Crystal record: Zr2NbN (P63/mmc)

Zr2NbN was derived from Zr2TiN (P63/mmc; itself made from Zr2AlN by substitution) by replacing Ti by Nb.

Method
The geometry is from r2SCAN (our DFT code, 500 eV cutoff) under symmetry constraints. Values from the hybrid HSE06 (our DFT code), PBEsol (our DFT code) and the machine-learned potential PET-OMAD-S follow a separate relaxation.

Computing times, on virtual CPUs of a shared AMD EPYC server
Method | k-points | One run
r2SCAN (our DFT code) | 15×15×3 | 44 s on 1 CPU
r2SCAN (VASP) | 15×15×3 | not given
PBEsol (our DFT code) | 15×15×3 | 28 s on 1 CPU
r2SCAN+D3(BJ)-ATM (our DFT code) | 15×15×3 | 32 s on 1 CPU
MS-PBEl (VASP) | 15×15×3 | not given
HSE06 (our DFT code) | 12×12×3 | 29 s on 8 CPUs
HSEsol (our DFT code) | 12×12×3 | 31 s on 8 CPUs
PET-OMAD-S | n/a | under 1 s on 1 CPU
PBEsol+DMFT (w2dynamics) | 14×14×2 | not given
One run is the wall time to compute the 8-atom cell from scratch, at fixed geometry with those k-points, plus any analysis of its bands, orbitals and charges, which differs between methods. DMFT's k-points and times are for primitive cells, which can have fewer atoms, and one run covers its bands and all the iterations of its loop.

A machine-learned potential finds that this structure, once disturbed, distorts and gains at least 5 meV per atom. HSE06 tends to make a metal's bands too wide and its moments too large, so a GGA is often nearer to measurement. The density of states is a broadened average over interpolated bands, and can be 20% or more from the value at the Fermi level itself.

Structure
data_Zr2NbN
_symmetry_space_group_name_H-M 'P63/mmc'
_symmetry_Int_Tables_number 194
_cell_length_a 3.182
_cell_length_b 3.182
_cell_length_c 15.386
_cell_angle_alpha 90
_cell_angle_beta 90
_cell_angle_gamma 120
loop_
_atom_site_label
_atom_site_fract_x
_atom_site_fract_y
_atom_site_fract_z
N1 0 0 0
Nb1 0.6667 0.3333 0.25
Zr1 0.3333 0.6667 0.0867

Properties
Property | r2SCAN | HSE06 | PBEsol | PET-OMAD-S
Formation energy (eV/atom) | −0.861 | −0.815 | −0.842 | −0.889
Volume per atom (Å³) | 16.86 | 16.71 | 16.39 | 16.41
Density of states at E_F (states/eV per atom) | 0.85 | 0.71 | 0.93 | n/a
Highest phonon at Γ (cm⁻¹) | n/a | n/a | 509 | 514

It has no band gap in r2SCAN, and the states at the Fermi level are mainly Zr d and Nb d. It has none in HSE06 or HSEsol either. Dynamical mean-field theory (PBEsol+DMFT in w2dynamics; U = 3.1 eV and J = 0.48 eV on Nb d; a static U of 6 eV on N p) describes the paramagnet at 600 K. Such results depend on U and J, and some true Mott insulators stay metals. The paramagnet is a Fermi liquid. It has a mass enhancement of 1.1 and no large unscreened d moment.

Stability
At 0 K, PBEsol finds a vibration that is very soft or unstable.